Crystal record: V6IrRh2Pt3 (Cmmm)

V6IrRh2Pt3 was built from V2IrPt (P4/mmm) by replacing 66.7% of the Ir by Rh in an ordered pattern.

Method
r2SCAN: meta-GGA DFT (our DFT code), gave the structure
PET-OMAD-S: machine-learned potential, relaxed for itself
vdW-DF-cx: plane-wave DFT (VASP), at the r2SCAN geometry
LDA: all-electron DFT (FLEUR), at the r2SCAN geometry

Computing times, on virtual CPUs of a shared AMD EPYC server
Method | k-points | One run
r2SCAN (our DFT code) | 8×8×4 | 1.7 min on 1 CPU
vdW-DF-cx (VASP) | 8×8×4 | not given
LDA (FLEUR) | 8×8×4 | not given
PET-OMAD-S | n/a | under 1 s on 1 CPU
PBEsol+DMFT (w2dynamics) | 10×10×4 | not given
One run is the wall time to compute the 12-atom cell from scratch, at fixed geometry with those k-points, plus any analysis of its bands, orbitals and charges, which differs between methods. DMFT's k-points and times are for primitive cells, which can have fewer atoms, and one run covers its bands and all the iterations of its loop.

The density of states is a broadened average over interpolated bands, and can be 20% or more from the value at the Fermi level itself.

Properties
Property | Method and value
Formation energy (eV/atom) | r2SCAN gives −0.545, PET-OMAD-S gives −0.506
Volume per atom (Å³) | r2SCAN gives 13.75, PET-OMAD-S gives 13.51
Bulk modulus (GPa) | r2SCAN gives 264, PET-OMAD-S gives 246
Density of states within 0.4 eV of E_F (states/eV per atom) | r2SCAN gives 0.87, vdW-DF-cx gives 0.95, LDA gives 0.95
Shear modulus (GPa) | r2SCAN gives 129, PET-OMAD-S gives 125
Debye temperature from elasticity (K) | r2SCAN gives 437, PET-OMAD-S gives 428

It has no band gap in r2SCAN, and the states at the Fermi level are mainly V d. Dynamical mean-field theory (PBEsol+DMFT in w2dynamics; U = 4.5 eV and J = 0.67 eV on Rh d; U = 4.9 eV and J = 0.64 eV on V d) describes the paramagnet at 600 K. Such results depend on U and J. The paramagnet is a Fermi liquid. It has a mass enhancement of 1.3 and no large unscreened d moment.

Stability
At 0 K, PBEsol in our DFT code finds no imaginary vibration at the zone centre.

Structure
Orthorhombic, Cmmm (No. 65), with a = 3.827 Å, b = 11.454 Å, c = 7.526 Å
V 8n (0, 0.3338, 0.242), 4k (0, 0, 0.242)
Rh 4i (0, 0.1675, 0)
Ir 2b (0, 1/2, 0)
Pt 4j (0, 0.1667, 1/2), 2c (0, 1/2, 1/2)